Trigonal V2C from first principles

This crystal was modelled from W2C (P-31m) by replacing W by V.

How was it computed?
We optimised the atoms and lattice with plane-wave r2SCAN in our DFT code, keeping the symmetry. We then ran the hybrid HSE06 (our DFT code) on the result. For comparison we relaxed it with PBEsol (our DFT code).

Computing times, on virtual CPUs of a shared AMD EPYC server
Method | k-points | One run
r2SCAN (our DFT code) | 8×8×7 | 49 s on 1 CPU
PBEsol (our DFT code) | 8×8×7 | 30 s on 1 CPU
rSCAN (VASP) | 8×8×7 | not given
HSE06 (our DFT code) | 8×8×7 | 68 s on 6 CPUs
PBEsol+DMFT (w2dynamics) | 8×10×10 | not given
One run is the wall time to compute the 9-atom cell from scratch, at fixed geometry with those k-points, plus any analysis of its bands, orbitals and charges, which differs between methods. DMFT's k-points and times are for primitive cells, which can have fewer atoms, and one run covers its bands and all the iterations of its loop.

The formation energy's elemental references include diamond-cubic C. The resistivity is only the part that phonons cause in a perfect, ordered crystal, by the Boltzmann equation with harmonic phonons and no thermal expansion. In tests, half of 74 compounds measured 1.1 to 2 times r2SCAN's value, or 1.2 to 2.1 times PBEsol's, in part from their defects. A quarter measured more, carbides often several times as much, and a few about a third less than was computed. The mean over directions is the inverse of the mean conductivity, and is near a polycrystal's value. HSE06 tends to make a metal's bands too wide and its moments too large, so a GGA is often nearer to measurement. The density of states is a broadened average over interpolated bands, and can be 20% or more from the value at the Fermi level itself.

What does the calculation predict?
Property | Method and value
Formation energy (eV/atom) | r2SCAN gives −0.597, PBEsol gives −0.547
Volume per atom (Å³) | r2SCAN gives 10.80, PBEsol gives 10.62
Resistivity from phonons at 300 K (mean over directions), in μΩ cm | r2SCAN gives 36.7, PBEsol gives 33.1
Bulk modulus (GPa) | PBEsol gives 266
Density of states at E_F (states/eV per atom) | r2SCAN gives 0.48, HSE06 gives 0.33, PBEsol gives 0.53
Shear modulus (GPa) | PBEsol gives 139

It has no band gap in r2SCAN, and the states at the Fermi level are mainly V d. It has none in HSE06 either. Dynamical mean-field theory (PBEsol+DMFT in w2dynamics; U = 4.9 eV and J = 0.64 eV on V d) describes the paramagnet at 600 K. Such results depend on U and J. The paramagnet is a Fermi liquid. It has a mass enhancement of 1.2 and no large unscreened d moment.

What is known of its stability?
At 0 K, r2SCAN finds no imaginary vibration in a supercell of 108 atoms.

Where are the atoms?
The crystal is trigonal, P-31m (No. 162), with a = 4.993 Å, c = 4.502 Å. Its sites are C 1a (0, 0, 0), 2d (1/3, 2/3, 1/2); V 6k (0, 0.3417, 0.244).